Relaxed structures: TiO2

Biaxial strain was applied to TiO2 in the (001) plane. Positive strain is tensile. The atoms and the rest of the lattice relaxed, so that the only stress is the imposed one.

TiO2 (I41/amd), -1% biaxial strain in the (001) plane, relaxed in WC (GPAW):
{"group": "I4_1/amd", "origin": 2, "cell": {"a": 3.741, "c": 9.715}, "sites": [["O", "8e", 0, 0.25, 0.0807], ["Ti", "4a", 0, 0.25, 0.875]]}

TiO2 (I41/amd), -2% biaxial strain in the (001) plane, relaxed in WC (GPAW):
{"group": "I4_1/amd", "origin": 2, "cell": {"a": 3.704, "c": 9.879}, "sites": [["O", "8e", 0, 0.25, 0.0785], ["Ti", "4a", 0, 0.25, 0.875]]}

TiO2 (I41/amd), -3% biaxial strain in the (001) plane, relaxed in PBEsol (VASP):
{"group": "I4_1/amd", "origin": 2, "cell": {"a": 3.66, "c": 10.052}, "sites": [["O", "8e", 0, 0.25, 0.0762], ["Ti", "4a", 0, 0.25, 0.875]]}

TiO2 (I41/amd), -3% biaxial strain in the (001) plane, relaxed in WC (GPAW):
{"group": "I4_1/amd", "origin": 2, "cell": {"a": 3.666, "c": 10.05}, "sites": [["O", "8e", 0, 0.25, 0.0764], ["Ti", "4a", 0, 0.25, 0.875]]}

TiO2 (I41/amd), -3% biaxial strain in the (001) plane, relaxed in r2SCAN (VASP):
{"group": "I4_1/amd", "origin": 2, "cell": {"a": 3.674, "c": 10.05}, "sites": [["O", "8e", 0, 0.25, 0.1733], ["Ti", "4b", 0, 0.25, 0.375]]}

TiO2 (I41/amd), -3% biaxial strain in the (001) plane, other dimensions held, relaxed in PBEsol (VASP):
{"group": "I4_1/amd", "origin": 2, "cell": {"a": 3.66, "c": 9.564}, "sites": [["O", "8e", 0, 0.25, 0.0818], ["Ti", "4a", 0, 0.25, 0.875]]}

TiO2 (I41/amd), -3% biaxial strain in the (001) plane, other dimensions held, relaxed in WC (GPAW):
{"group": "I4_1/amd", "origin": 2, "cell": {"a": 3.666, "c": 9.562}, "sites": [["O", "8e", 0, 0.25, 0.082], ["Ti", "4a", 0, 0.25, 0.875]]}

TiO2 (I41/amd), -3% biaxial strain in the (001) plane, other dimensions held, relaxed in r2SCAN (VASP):
{"group": "I4_1/amd", "origin": 2, "cell": {"a": 3.674, "c": 9.594}, "sites": [["O", "8e", 0, 0.25, 0.1683], ["Ti", "4b", 0, 0.25, 0.375]]}
